Computed properties of AuCuBr2 (P-4m2)

This crystal was modelled from AgCuCl2 (P-4m2; itself made from AgI by substitution) by replacing Cl by Br, then replacing Ag by Au.

Structure relaxed by PBE+D3(BJ) in the program VASP. Also run on that structure: the hybrid HSE03 (VASP), r2SCAN+D3(BJ) (GPAW) and RPBE+D3 (GPAW).

Computing times, on virtual CPUs of a shared server
Method | k-points | One run
PBE+D3(BJ) (VASP) | 10×10×7 | not given
RPBE+D3 (GPAW) | 10×10×7 | 88 s on 2 CPUs
r2SCAN+D3(BJ) (GPAW) | 10×10×7 | 6 min on 2 CPUs
HSE03 (VASP) | 5×5×4 | not given
One run is the wall time to compute the 4-atom cell from scratch, at fixed geometry with those k-points, plus any analysis of its bands, orbitals and charges, which differs between methods.

A machine-learned potential finds that this structure, once disturbed, distorts and gains at least 147 meV per atom. The formation energy's elemental references include the Br2 molecule.

Property | Method and value
Band gap (eV) | PBE+D3(BJ) gives 0.28, HSE03 gives 1.20, r2SCAN+D3(BJ) gives 0.60, RPBE+D3 gives 0.41
Formation energy (eV/atom) | PBE+D3(BJ) gives −0.103
Volume per atom (Å³) | PBE+D3(BJ) gives 23.08
Harmonic-mean electron mass (m_e) | RPBE+D3 gives 0.171
Harmonic-mean hole mass (m_e) | RPBE+D3 gives 0.43
Highest TO phonon at Γ (cm⁻¹) | PBE+D3(BJ) gives 158

The PBE+D3(BJ) gap is so narrow that the bands may be crossed or inverted.

At 0 K, PBE+D3(BJ) finds it unstable, with imaginary vibration at the zone centre (down to 84i cm⁻¹).

{"space_group": "P-4m2 (No. 115)", "abc_angstrom": [3.851, 3.851, 6.227], "angles": [90, 90, 90], "sites": [["Br", "2g", 0.5, 0, 0.3039], ["Cu", "1a", 0, 0, 0], ["Au", "1b", 0.5, 0.5, 0]]}